Relaxed structures: Ta2O5

Shear strain was applied to Ta2O5 between [100] and [001]. The strain is the decrease of the right angle between them, in hundredths of a radian. Only the atoms relaxed in the strained cells.

Ta2O5 (Pmm2), unstable to distortion according to a learned potential, relaxed in PBEsol (VASP):
{"group": "Pmm2", "cell": {"a": 3.834, "b": 7.31, "c": 6.188}, "sites": [["O", "1a", 0, 0, 0.1164], ["O", "1b", 0, 0.5, 0.8647], ["O", "1c", 0.5, 0, 0.43], ["O", "1d", 0.5, 0.5, 0.5625], ["O", "2g", 0, 0.1741, 0.7026], ["O", "2g", 0, 0.2988, 0.3299], ["O", "2h", 0.5, 0.273, 0.0228], ["Ta", "1a", 0, 0, 0.461], ["Ta", "1b", 0, 0.5, 0.531], ["Ta", "2g", 0, 0.2519, 0.999]]}

Ta2O5 (Pmm2), +1.5% shear strain between [100] and [001], relaxed in PBEsol (VASP):
{"group": "Pm", "cell": {"a": 3.835, "b": 7.31, "c": 6.189, "beta": 90.86}, "sites": [["O", "1a", 0.0025, 0, 0.8837], ["O", "1a", 0.5018, 0, 0.57], ["O", "1b", 0.4988, 0.5, 0.4376], ["O", "1b", 0.9998, 0.5, 0.1354], ["O", "2c", 0.0007, 0.1741, 0.2974], ["O", "2c", 0.4995, 0.2734, 0.9771], ["O", "2c", 0.9991, 0.2987, 0.67], ["Ta", "1a", 0.0022, 0, 0.539], ["Ta", "1b", 0.9988, 0.5, 0.4691], ["Ta", "2c", 0.9988, 0.2519, 0.001]]}

Ta2O5 (Pmm2), +3% shear strain between [100] and [001], relaxed in PBEsol (VASP):
{"group": "Pm", "cell": {"a": 3.835, "b": 7.31, "c": 6.189, "beta": 91.72}, "sites": [["O", "1a", 0.0049, 0, 0.8838], ["O", "1a", 0.5034, 0, 0.5701], ["O", "1b", 0.4973, 0.5, 0.4376], ["O", "1b", 0.9993, 0.5, 0.1352], ["O", "2c", 0.0015, 0.1741, 0.2975], ["O", "2c", 0.4992, 0.273, 0.9772], ["O", "2c", 0.9981, 0.2987, 0.67], ["Ta", "1a", 0.004, 0, 0.5391], ["Ta", "1b", 0.9972, 0.5, 0.469], ["Ta", "2c", 0.9982, 0.2519, 0.001]]}

Ta2O5 (Pmm2), +4.5% shear strain between [100] and [001], relaxed in PBEsol (VASP):
{"group": "Pm", "cell": {"a": 3.835, "b": 7.31, "c": 6.19, "beta": 92.58}, "sites": [["O", "1a", 0.0074, 0, 0.884], ["O", "1a", 0.5051, 0, 0.5702], ["O", "1b", 0.496, 0.5, 0.4378], ["O", "1b", 0.999, 0.5, 0.1351], ["O", "2c", 0.0023, 0.1741, 0.2975], ["O", "2c", 0.4987, 0.273, 0.9771], ["O", "2c", 0.9973, 0.2986, 0.6698], ["Ta", "1a", 0.006, 0, 0.5391], ["Ta", "1b", 0.9957, 0.5, 0.469], ["Ta", "2c", 0.9971, 0.2518, 0.001]]}
